Relaxed structures: CoAgCu

In CoAgCu, a fraction x of the Cu atoms was replaced by Ru. Every composition used one cell of 12 atoms with 4 of these sites, and the atoms and the lattice relaxed.

CoAgCu (P2/m), spin-polarized, relaxed in r2SCAN:
{"group": "P2/m", "cell": {"a": 4.404, "b": 2.708, "c": 6.803, "beta": 98.12}, "sites": [["Ag", "2m", 0.2837, 0, 0.6477], ["Co", "1a", 0, 0, 0], ["Co", "1e", 0.5, 0.5, 0], ["Cu", "2n", 0.2039, 0.5, 0.2944]]}

CoAgCu (P2/m), spin-polarized, relaxed in PBEsol:
{"group": "P2/m", "cell": {"a": 4.402, "b": 2.655, "c": 6.648, "beta": 96.57}, "sites": [["Ag", "2m", 0.2842, 0, 0.6524], ["Co", "1a", 0, 0, 0], ["Co", "1e", 0.5, 0.5, 0], ["Cu", "2n", 0.2059, 0.5, 0.2973]]}

Co4Ag4Cu3Ru (Cm), spin-polarized, relaxed in PBEsol:
{"group": "Cm", "cell": {"a": 9.017, "b": 5.343, "c": 7.607, "beta": 120.18}, "sites": [["Ag", "4b", 0.0651, 0.2507, 0.3421], ["Ag", "4b", 0.4302, 0.2522, 0.6469], ["Co", "2a", 0.0085, 0, 0.9998], ["Co", "2a", 0.4979, 0, 0.9926], ["Co", "4b", 0.2456, 0.2344, 0.0004], ["Cu", "2a", 0.2003, 0, 0.6959], ["Cu", "2a", 0.2945, 0.5, 0.2913], ["Cu", "2a", 0.3016, 0, 0.308], ["Ru", "2a", 0.2153, 0.5, 0.7336]]}

Co4Ag4CuRu3 (Cm), spin-polarized, relaxed in PBEsol:
{"group": "Cm", "cell": {"a": 9.559, "b": 5.267, "c": 7.92, "beta": 125.46}, "sites": [["Ag", "4b", 0.2521, 0.2509, 0.6754], ["Ag", "4b", 0.2531, 0.2487, 0.3361], ["Co", "2a", 0.014, 0.5, 0.9985], ["Co", "2a", 0.4999, 0.5, 0.0043], ["Co", "4b", 0.2407, 0.255, 0.9993], ["Cu", "2a", 0.0099, 0.5, 0.6754], ["Ru", "2a", 0.0186, 0, 0.7015], ["Ru", "2a", 0.4804, 0, 0.2861], ["Ru", "2a", 0.4853, 0.5, 0.3126]]}

CoAgRu (P2/m), spin-polarized, relaxed in r2SCAN:
{"group": "P2/m", "cell": {"a": 4.882, "b": 2.674, "c": 6.546, "beta": 92.72}, "sites": [["Ag", "2m", 0.3422, 0, 0.3267], ["Co", "1a", 0, 0, 0], ["Co", "1e", 0.5, 0.5, 0], ["Ru", "2n", 0.1509, 0.5, 0.6892]]}

CoAgRu (P2/m), spin-polarized, relaxed in PBEsol:
{"group": "P2/m", "cell": {"a": 4.822, "b": 2.608, "c": 6.483, "beta": 93.28}, "sites": [["Ag", "2m", 0.345, 0, 0.3238], ["Co", "1a", 0, 0, 0], ["Co", "1e", 0.5, 0.5, 0], ["Ru", "2n", 0.1472, 0.5, 0.6847]]}
